Relaxed structures: Ag2Al

In Ag2Al, one Ag atom in 16 (next to 10 Ag and 2 Al) was replaced by Li, Mg or Hg. All runs used one cell of 24 atoms, in which the atoms and the lattice relaxed.

Ag2Al (P2/m), relaxed in r2SCAN:
{"group": "P2/m", "cell": {"a": 4.968, "b": 2.888, "c": 7.095, "beta": 103.0}, "sites": [["Ag", "1a", 0, 0, 0], ["Ag", "1e", 0.5, 0.5, 0], ["Ag", "2m", 0.235, 0, 0.6542], ["Al", "2n", 0.2675, 0.5, 0.3237]]}

Ag2Al (P2/m), relaxed in PBEsol:
{"group": "P2/m", "cell": {"a": 4.903, "b": 2.886, "c": 7.022, "beta": 102.71}, "sites": [["Ag", "1a", 0, 0, 0], ["Ag", "1e", 0.5, 0.5, 0], ["Ag", "2m", 0.2381, 0, 0.6544], ["Al", "2n", 0.2617, 0.5, 0.3226]]}

Ag2Al (P2/m), relaxed in HSE06:
{"group": "P2/m", "cell": {"a": 4.993, "b": 2.909, "c": 7.135, "beta": 103.13}, "sites": [["Ag", "1a", 0, 0, 0], ["Ag", "1e", 0.5, 0.5, 0], ["Ag", "2m", 0.2359, 0, 0.6537], ["Al", "2n", 0.2658, 0.5, 0.3225]]}

Li substituting for Ag (next to 10 Ag and 2 Al) in Ag2Al (P2/m), 1 in 16, relaxed in r2SCAN:
{"group": "C2/m", "cell": {"a": 9.854, "b": 11.513, "c": 7.653, "beta": 115.13}, "sites": [["Ag", "2b", 0, 0.5, 0], ["Ag", "4g", 0, 0.2485, 0], ["Ag", "8j", 0.0399, 0.1236, 0.3421], ["Ag", "8j", 0.0419, 0.3739, 0.3458], ["Ag", "8j", 0.248, 0.1237, 0.0026], ["Al", "4i", 0.2184, 0.5, 0.672], ["Al", "4i", 0.2192, 0, 0.6776], ["Al", "8j", 0.222, 0.2501, 0.6781], ["Li", "2a", 0, 0, 0]]}

Li substituting for Ag (next to 10 Ag and 2 Al) in Ag2Al (P2/m), 1 in 16, relaxed in PBEsol:
{"group": "C2/m", "cell": {"a": 9.734, "b": 11.504, "c": 7.59, "beta": 115.23}, "sites": [["Ag", "2b", 0, 0.5, 0], ["Ag", "4g", 0, 0.2489, 0], ["Ag", "8j", 0.0416, 0.1236, 0.3419], ["Ag", "8j", 0.043, 0.3738, 0.3453], ["Ag", "8j", 0.2478, 0.1236, 0.0025], ["Al", "4i", 0.2158, 0.5, 0.6725], ["Al", "4i", 0.2171, 0, 0.6784], ["Al", "8j", 0.2196, 0.2499, 0.6791], ["Li", "2a", 0, 0, 0]]}

Li substituting for Ag (next to 10 Ag and 2 Al) in Ag2Al (P2/m), 1 in 16, relaxed in HSE06:
{"group": "C2/m", "cell": {"a": 9.91, "b": 11.585, "c": 7.69, "beta": 115.05}, "sites": [["Ag", "2b", 0, 0.5, 0], ["Ag", "4g", 0, 0.2487, 0], ["Ag", "8j", 0.0407, 0.1236, 0.3425], ["Ag", "8j", 0.0424, 0.3738, 0.3462], ["Ag", "8j", 0.2479, 0.1237, 0.0026], ["Al", "4i", 0.2178, 0.5, 0.6727], ["Al", "4i", 0.2191, 0, 0.6785], ["Al", "8j", 0.2218, 0.25, 0.6793], ["Li", "2a", 0, 0, 0]]}

Mg substituting for Ag (next to 10 Ag and 2 Al) in Ag2Al (P2/m), 1 in 16, relaxed in r2SCAN:
{"group": "C2/m", "cell": {"a": 9.952, "b": 11.512, "c": 7.685, "beta": 115.52}, "sites": [["Ag", "2b", 0, 0.5, 0], ["Ag", "4g", 0, 0.249, 0], ["Ag", "8j", 0.0397, 0.3733, 0.3444], ["Ag", "8j", 0.0401, 0.1238, 0.3447], ["Ag", "8j", 0.2493, 0.1244, 0.0016], ["Al", "4i", 0.2125, 0.5, 0.6656], ["Al", "4i", 0.2225, 0, 0.6775], ["Al", "8j", 0.2235, 0.25, 0.6774], ["Mg", "2a", 0, 0, 0]]}

Mg substituting for Ag (next to 10 Ag and 2 Al) in Ag2Al (P2/m), 1 in 16, relaxed in PBEsol:
{"group": "C2/m", "cell": {"a": 9.851, "b": 11.478, "c": 7.634, "beta": 115.7}, "sites": [["Ag", "2b", 0, 0.5, 0], ["Ag", "4g", 0, 0.249, 0], ["Ag", "8j", 0.0409, 0.373, 0.344], ["Ag", "8j", 0.0414, 0.1238, 0.3449], ["Ag", "8j", 0.2496, 0.1244, 0.0017], ["Al", "4i", 0.209, 0.5, 0.6652], ["Al", "4i", 0.2205, 0, 0.6781], ["Al", "8j", 0.2214, 0.2501, 0.6784], ["Mg", "2a", 0, 0, 0]]}

Mg substituting for Ag (next to 10 Ag and 2 Al) in Ag2Al (P2/m), 1 in 16, relaxed in HSE06:
{"group": "C2/m", "cell": {"a": 10.035, "b": 11.572, "c": 7.729, "beta": 115.67}, "sites": [["Ag", "2b", 0, 0.5, 0], ["Ag", "4g", 0, 0.2489, 0], ["Ag", "8j", 0.0396, 0.3732, 0.3447], ["Ag", "8j", 0.0403, 0.1237, 0.3451], ["Ag", "8j", 0.2492, 0.1244, 0.0014], ["Al", "4i", 0.212, 0.5, 0.666], ["Al", "4i", 0.2232, 0, 0.6781], ["Al", "8j", 0.2241, 0.25, 0.6785], ["Mg", "2a", 0, 0, 0]]}

Hg substituting for Ag (next to 10 Ag and 2 Al) in Ag2Al (P2/m), 1 in 16, relaxed in r2SCAN:
{"group": "C2/m", "cell": {"a": 10.024, "b": 11.563, "c": 7.715, "beta": 116.17}, "sites": [["Ag", "2b", 0, 0.5, 0], ["Ag", "4g", 0, 0.2507, 0], ["Ag", "8j", 0.0365, 0.3743, 0.343], ["Ag", "8j", 0.0418, 0.1257, 0.3492], ["Ag", "8j", 0.2493, 0.3743, 0.0034], ["Al", "4i", 0.216, 0.5, 0.6704], ["Al", "4i", 0.2263, 0, 0.6745], ["Al", "8j", 0.223, 0.2503, 0.6753], ["Hg", "2a", 0, 0, 0]]}

Hg substituting for Ag (next to 10 Ag and 2 Al) in Ag2Al (P2/m), 1 in 16, relaxed in PBEsol:
{"group": "C2/m", "cell": {"a": 9.904, "b": 11.534, "c": 7.664, "beta": 116.37}, "sites": [["Ag", "2b", 0, 0.5, 0], ["Ag", "4g", 0, 0.2504, 0], ["Ag", "8j", 0.039, 0.3741, 0.3435], ["Ag", "8j", 0.043, 0.1255, 0.349], ["Ag", "8j", 0.249, 0.3744, 0.0024], ["Al", "4i", 0.2126, 0.5, 0.6703], ["Al", "4i", 0.2233, 0, 0.6761], ["Al", "8j", 0.2206, 0.2503, 0.6767], ["Hg", "2a", 0, 0, 0]]}

Hg substituting for Ag (next to 10 Ag and 2 Al) in Ag2Al (P2/m), 1 in 16, relaxed in HSE06:
{"group": "C2/m", "cell": {"a": 10.096, "b": 11.626, "c": 7.757, "beta": 116.3}, "sites": [["Ag", "2b", 0, 0.5, 0], ["Ag", "4g", 0, 0.2504, 0], ["Ag", "8j", 0.0366, 0.3741, 0.3433], ["Ag", "8j", 0.0418, 0.1254, 0.3492], ["Ag", "8j", 0.2497, 0.3744, 0.0033], ["Al", "4i", 0.2159, 0.5, 0.6709], ["Al", "4i", 0.2268, 0, 0.6754], ["Al", "8j", 0.2232, 0.2502, 0.6761], ["Hg", "2a", 0, 0, 0]]}
